Relaxed structures: MgCd2ZnTe4

In MgCd2ZnTe4, one Te atom in 16 (site 1 of 5) was replaced by I or Bi. All runs used one cell of 32 atoms, in which the atoms and the lattice relaxed.

MgCd2ZnTe4 (C2), relaxed in r2SCAN:
{"group": "C2", "cell": {"a": 14.357, "b": 6.432, "c": 12.822, "beta": 116.6}, "sites": [["Cd", "4c", 0.1229, 0.3746, 0.9378], ["Cd", "4c", 0.1277, 0.3757, 0.4373], ["Mg", "4c", 0.1267, 0.8744, 0.6907], ["Te", "2a", 0, 0.6474, 0], ["Te", "2b", 0, 0.632, 0.5], ["Te", "4c", 0.0053, 0.1099, 0.2483], ["Te", "4c", 0.2453, 0.6366, 0.3628], ["Te", "4c", 0.2454, 0.113, 0.1282], ["Zn", "4c", 0.1229, 0.8759, 0.184]]}

MgCd2ZnTe4 (started in C2), relaxed in PBEsol (doubtful: it relaxed to a cell whose proportions differ from the given one's by over 8%):
32
Lattice="7.1261 -3.1886 0.0387 1.3843 3.1887 11.3675 -7.1263 -9.5663 -0.0386" pbc="T T T"
Te 0 -8.633 0.001
Te 0 -2.256 0.001
Cd -2.107 -10.365 0.694
Cd -2.107 -3.988 0.694
Te -4.367 -8.855 1.42
Te 2.759 -5.666 1.459
Zn 0.693 -7.17 2.09
Zn 0.693 -0.793 2.09
Te -1.342 -5.666 2.812
Te 5.784 -2.477 2.851
Mg -3.584 -7.176 3.49
Mg 3.542 -3.987 3.529
Te 1.402 -8.687 4.133
Te 1.402 -2.309 4.133
Cd -0.69 -10.359 4.964
Cd -0.69 -3.981 4.964
Te -2.871 -8.74 5.665
Te 4.255 -5.551 5.703
Cd 2.073 -7.17 6.403
Cd 2.074 -0.792 6.403
Te -0.018 -5.497 7.235
Te 7.108 -2.308 7.274
Mg -2.158 -7.176 7.838
Mg 4.968 -3.987 7.877
Te -4.4 -5.666 8.517
Te 2.726 -2.477 8.556
Zn 0.691 -3.982 9.278
Zn 7.818 -0.793 9.317
Te -1.375 -2.477 9.909
Te 5.751 0.712 9.947
Cd -3.635 -3.988 10.634
Cd 3.491 -0.799 10.673

I substituting for Te (site 1 of 5) in MgCd2ZnTe4 (C2), 1 in 16, relaxed in r2SCAN:
32
Lattice="7.1953 -3.2388 0.0554 1.4033 3.1947 11.6077 -7.1819 -9.6858 -0.0162" pbc="T T T"
Te 0.003 -2.284 0.017
Cd -2.14 -10.499 0.736
Cd -2.128 -4.049 0.696
Te -4.412 -8.953 1.497
Te 2.807 -5.71 1.507
Zn 0.638 -7.125 1.92
Zn 0.708 -0.84 2.148
Te -1.384 -5.738 2.886
Te 5.834 -2.536 2.885
Mg -3.558 -7.341 3.576
Mg 3.577 -4.042 3.615
I 1.43 -8.828 4.241
Te 1.445 -2.343 4.227
Cd -0.659 -4.041 5.075
Cd -0.885 -10.708 5.2
Te -2.893 -8.819 5.825
Te 4.335 -5.599 5.812
Cd 2.117 -0.859 6.567
Cd 2.219 -7.18 6.798
Te -0.03 -5.584 7.386
Te 0.007 0.838 7.442
Mg -2.135 -7.305 8.049
Mg 5.035 -4.087 8.067
Te -4.396 -5.813 8.761
Te 2.789 -2.558 8.75
Zn 0.704 -4.056 9.46
Zn 7.89 -0.851 9.575
Te -1.377 -2.527 10.103
Te 5.815 0.702 10.151
Cd -3.627 -4.08 10.891
Cd 3.536 -0.841 10.896
Te 1.395 -5.561 11.571

I substituting for Te (site 1 of 5) in MgCd2ZnTe4 (C2), 1 in 16, relaxed in PBEsol (doubtful: it relaxed to a cell whose proportions differ from the given one's by over 8%):
32
Lattice="7.1432 -3.2106 0.0623 1.4051 3.1667 11.4964 -7.1272 -9.5958 -0.0251" pbc="T T T"
Te 0.003 -2.271 0.014
Cd -2.12 -10.396 0.729
Cd -2.11 -4.013 0.687
Te -4.38 -8.876 1.457
Te 2.791 -5.669 1.487
Zn 0.645 -7.085 1.928
Zn 0.702 -0.832 2.123
Te -1.358 -5.674 2.854
Te 5.806 -2.499 2.863
Mg -3.531 -7.269 3.529
Mg 3.555 -4 3.582
I 1.402 -8.726 4.203
Te 1.429 -2.311 4.191
Cd -0.644 -4.007 5.024
Cd -0.854 -10.59 5.141
Te -2.865 -8.748 5.766
Te 4.31 -5.571 5.756
Cd 2.108 -0.848 6.504
Cd 2.2 -7.124 6.715
Te -0.009 -5.524 7.311
Te 0.025 0.843 7.36
Mg -2.104 -7.237 7.977
Mg 5.008 -4.05 7.991
Te -4.363 -5.75 8.666
Te 2.771 -2.523 8.668
Zn 0.716 -4.019 9.375
Zn 7.841 -0.843 9.491
Te -1.353 -2.511 10.013
Te 5.781 0.685 10.081
Cd -3.592 -4.038 10.771
Cd 3.517 -0.841 10.8
Te 1.401 -5.518 11.461

Bi substituting for Te (site 1 of 5) in MgCd2ZnTe4 (C2), 1 in 16, relaxed in r2SCAN:
32
Lattice="7.1344 -3.2204 0.0254 1.3591 3.2102 11.546 -7.1439 -9.6824 -0.0069" pbc="T T T"
Te -0.019 -2.278 0.008
Cd -2.103 -10.511 0.722
Cd -2.131 -4.037 0.741
Te -4.399 -8.993 1.452
Te 2.755 -5.661 1.46
Zn 0.726 -7.246 2.094
Zn 0.665 -0.818 2.133
Te -1.386 -5.751 2.886
Te 5.767 -2.509 2.896
Mg -3.551 -7.387 3.547
Mg 3.529 -4.04 3.601
Bi 1.425 -8.76 4.166
Te 1.388 -2.344 4.199
Cd -0.61 -10.516 5.097
Cd -0.73 -4.026 5.062
Te -2.865 -8.858 5.787
Te 4.228 -5.588 5.808
Cd 2.02 -7.282 6.517
Cd 2.073 -0.819 6.502
Te -0.059 -5.544 7.368
Te 7.085 -2.379 7.417
Mg -2.187 -7.249 7.969
Mg 4.936 -4.062 8.02
Te -4.429 -5.748 8.694
Te 2.708 -2.514 8.693
Zn 0.646 -4.02 9.427
Zn 7.81 -0.814 9.454
Te -1.398 -8.941 10.048
Te -1.427 -2.506 10.094
Cd -3.688 -4.053 10.842
Cd 3.478 -0.784 10.807
Te 1.332 -5.496 11.53

Bi substituting for Te (site 1 of 5) in MgCd2ZnTe4 (C2), 1 in 16, relaxed in PBEsol (doubtful: it relaxed to a cell whose proportions differ from the given one's by over 8%):
32
Lattice="7.0801 -3.1899 0.0328 1.362 3.1818 11.4461 -7.0936 -9.5995 -0.0138" pbc="T T T"
Te -0.02 -2.266 0.007
Cd -2.093 -10.419 0.715
Cd -2.113 -4.003 0.737
Te -4.373 -8.924 1.424
Te 2.73 -5.619 1.433
Zn 0.711 -7.179 2.065
Zn 0.656 -0.813 2.111
Te -1.368 -5.694 2.861
Te 5.728 -2.477 2.875
Mg -3.532 -7.322 3.515
Mg 3.5 -4.009 3.571
Bi 1.407 -8.67 4.136
Te 1.372 -2.314 4.168
Cd -0.601 -10.426 5.044
Cd -0.716 -3.991 5.014
Te -2.837 -8.803 5.735
Te 4.203 -5.553 5.766
Cd 2.062 -0.81 6.448
Cd 2.016 -7.216 6.47
Te -0.037 -5.485 7.297
Te 7.049 -2.345 7.353
Mg -2.159 -7.184 7.894
Mg 4.912 -4.022 7.962
Te -4.394 -5.688 8.617
Te 2.687 -2.482 8.621
Zn 0.652 -3.986 9.349
Zn 7.765 -0.807 9.382
Te -1.377 -8.868 9.969
Te -1.406 -2.493 10.022
Cd -3.651 -4.019 10.747
Cd 3.466 -0.773 10.712
Te 1.329 -5.456 11.43
